Relaxed structures: Sr2InTaO6

One point defect at a time was put into Sr2InTaO6: Sr vacancy; Li interstitial. The perfect cell has 30 atoms. Its lattice was held, and the atoms relaxed.

A neutral Sr vacancy in Sr2InTaO6 (C2/m), 30-atom cell, spin-polarized, relaxed in r2SCAN (VASP):
29
Lattice="-3.3586 0 4.723 6.5829 0 4.7286 4.9707 8.6332 0.0028" pbc="T T T"
Sr 1.61 2.953 1.226
O 4.256 7.011 1.196
O 4.28 4.292 1.44
Ta 3.289 5.792 2.383
O 2.206 4.38 3.343
O 2.198 7.141 3.263
O 2.51 1.475 3.378
O 7.48 7.158 3.381
Sr 4.93 2.896 3.547
O 4.672 0 3.846
O -0.351 2.968 3.807
O 4.619 5.665 3.81
In -3.287 0 4.727
In 1.564 2.826 4.723
In 6.535 5.807 4.726
O -1.472 0 5.749
O 3.508 3.012 5.665
O 8.479 5.621 5.668
Sr 3.245 0 5.921
O 5.868 1.623 5.922
Sr 3.222 5.68 5.952
O 1.074 1.369 6.187
O 5.892 4.341 6.166
O 6.045 7.264 6.19
Ta -0.079 0 7.015
Ta 4.901 2.842 7.109
O 3.81 1.493 7.989
O 3.818 4.253 8.069
Sr 6.542 5.737 8.273

A neutral Sr vacancy in Sr2InTaO6 (C2/m), 30-atom cell, spin-polarized, relaxed in PBEsol (VASP):
29
Lattice="-3.3447 0 4.7101 6.5562 0 4.716 4.9505 8.6033 0.0029" pbc="T T T"
Sr 1.606 2.956 1.239
O 4.282 6.945 1.192
O 4.254 4.238 1.478
Ta 3.277 5.762 2.383
O 2.193 7.138 3.223
O 2.481 1.504 3.316
O 2.155 4.391 3.344
O 7.432 7.099 3.319
Sr 4.911 2.822 3.543
O 4.65 0 3.845
O -0.372 2.969 3.824
O 4.578 5.634 3.827
In -3.282 0 4.718
In 1.556 2.817 4.704
In 6.506 5.786 4.707
O 3.505 3.014 5.635
O 8.456 5.59 5.638
O -1.456 0 5.722
Sr 3.241 0 5.91
O 5.888 1.659 5.905
Sr 3.212 5.647 5.952
O 1.097 1.347 6.155
O 5.859 4.365 6.191
O 6.048 7.256 6.158
Ta -0.079 0 7.021
Ta 4.883 2.841 7.096
O 3.798 1.465 7.936
O 3.76 4.212 8.057
Sr 6.517 5.781 8.256

A neutral Li interstitial in Sr2InTaO6 (C2/m), 30-atom cell, relaxed in r2SCAN (VASP):
{"group": "P-1", "cell": {"a": 5.795, "b": 8.105, "c": 9.962, "alpha": 113.92, "beta": 106.79, "gamma": 90.27}, "sites": [["In", "1e", 0.5, 0.5, 0], ["In", "2i", 0.1596, 0.1658, 0.3353], ["Li", "1g", 0, 0.5, 0.5], ["O", "2i", 0.0894, 0.7551, 0.5403], ["O", "2i", 0.1021, 0.8966, 0.3156], ["O", "2i", 0.167, 0.8774, 0.8596], ["O", "2i", 0.1843, 0.4249, 0.7748], ["O", "2i", 0.2193, 0.4453, 0.3803], ["O", "2i", 0.2485, 0.5574, 0.1489], ["O", "2i", 0.3711, 0.073, 0.1797], ["O", "2i", 0.418, 0.2242, 0.9768], ["O", "2i", 0.4891, 0.2246, 0.5314], ["Sr", "2i", 0.0139, 0.7542, 0.0132], ["Sr", "2i", 0.3354, 0.08, 0.6706], ["Sr", "2i", 0.4109, 0.6045, 0.6979], ["Ta", "1d", 0.5, 0, 0], ["Ta", "2i", 0.1621, 0.6706, 0.3398]]}

A neutral Li interstitial in Sr2InTaO6 (C2/m), 30-atom cell, relaxed in PBEsol (VASP):
{"group": "P-1", "cell": {"a": 5.777, "b": 8.076, "c": 9.926, "alpha": 113.89, "beta": 106.77, "gamma": 90.35}, "sites": [["In", "1e", 0.5, 0.5, 0], ["In", "2i", 0.1763, 0.1695, 0.3354], ["Li", "1f", 0.5, 0, 0.5], ["O", "2i", 0.044, 0.3092, 0.5323], ["O", "2i", 0.0964, 0.4088, 0.8521], ["O", "2i", 0.1596, 0.9361, 0.3826], ["O", "2i", 0.1922, 0.8898, 0.8196], ["O", "2i", 0.2157, 0.419, 0.3152], ["O", "2i", 0.3065, 0.0139, 0.1395], ["O", "2i", 0.4152, 0.6529, 0.2294], ["O", "2i", 0.4359, 0.2468, 0.0231], ["O", "2i", 0.448, 0.7867, 0.5439], ["Sr", "2i", 0.001, 0.7389, 0.9851], ["Sr", "2i", 0.2855, 0.0927, 0.6991], ["Sr", "2i", 0.3365, 0.5905, 0.6714], ["Ta", "1d", 0.5, 0, 0], ["Ta", "2i", 0.1783, 0.6699, 0.341]]}
